Relaxed structures: Ni5Sb

In Ni5Sb, a fraction x of the Sb atoms was replaced by Sn. Every composition used one cell of 12 atoms with 2 of these sites, and the atoms and the lattice relaxed.

Ni5Sb (started in Cmmm), relaxed in HISS:
{"group": "P2/m", "cell": {"a": 3.713, "b": 3.649, "c": 5.448, "beta": 109.9}, "sites": [["Ni", "1a", 0, 0, 0], ["Ni", "2m", 0.3302, 0, 0.6601], ["Ni", "2n", 0.17, 0.5, 0.3401], ["Sb", "1e", 0.5, 0.5, 0]]}

Ni10SnSb (C2/m), relaxed in PBEsol:
{"group": "C2/m", "cell": {"a": 7.324, "b": 7.261, "c": 5.596, "beta": 109.09}, "sites": [["Ni", "4e", 0.25, 0.25, 0], ["Ni", "4i", 0.1635, 0.5, 0.6573], ["Ni", "4i", 0.1642, 0, 0.6537], ["Ni", "8j", 0.0869, 0.2513, 0.3475], ["Sb", "2b", 0, 0.5, 0], ["Sn", "2a", 0, 0, 0]]}

Ni10SnSb (C2/m), relaxed in HSE06:
{"group": "C2/m", "cell": {"a": 7.447, "b": 7.309, "c": 5.518, "beta": 109.71}, "sites": [["Ni", "4e", 0.25, 0.25, 0], ["Ni", "4i", 0.1642, 0.5, 0.6607], ["Ni", "4i", 0.1648, 0, 0.6556], ["Ni", "8j", 0.0861, 0.2522, 0.3443], ["Sb", "2b", 0, 0.5, 0], ["Sn", "2a", 0, 0, 0]]}

Ni10SnSb (C2/m), relaxed in HISS:
{"group": "C2/m", "cell": {"a": 7.426, "b": 7.312, "c": 5.451, "beta": 109.93}, "sites": [["Ni", "4e", 0.25, 0.25, 0], ["Ni", "4i", 0.1641, 0.5, 0.6616], ["Ni", "4i", 0.165, 0, 0.6558], ["Ni", "8j", 0.0857, 0.2525, 0.3425], ["Sb", "2b", 0, 0.5, 0], ["Sn", "2a", 0, 0, 0]]}

Ni5Sn (started in Cmmm), spin-polarized, relaxed in HSE06 (doubtful):
{"group": "P2/m", "cell": {"a": 3.832, "b": 3.76, "c": 5.547, "beta": 110.17}, "sites": [["Ni", "1a", 0, 0, 0], ["Ni", "2m", 0.3286, 0, 0.6574], ["Ni", "2n", 0.1758, 0.5, 0.3517], ["Sn", "1e", 0.5, 0.5, 0]]}
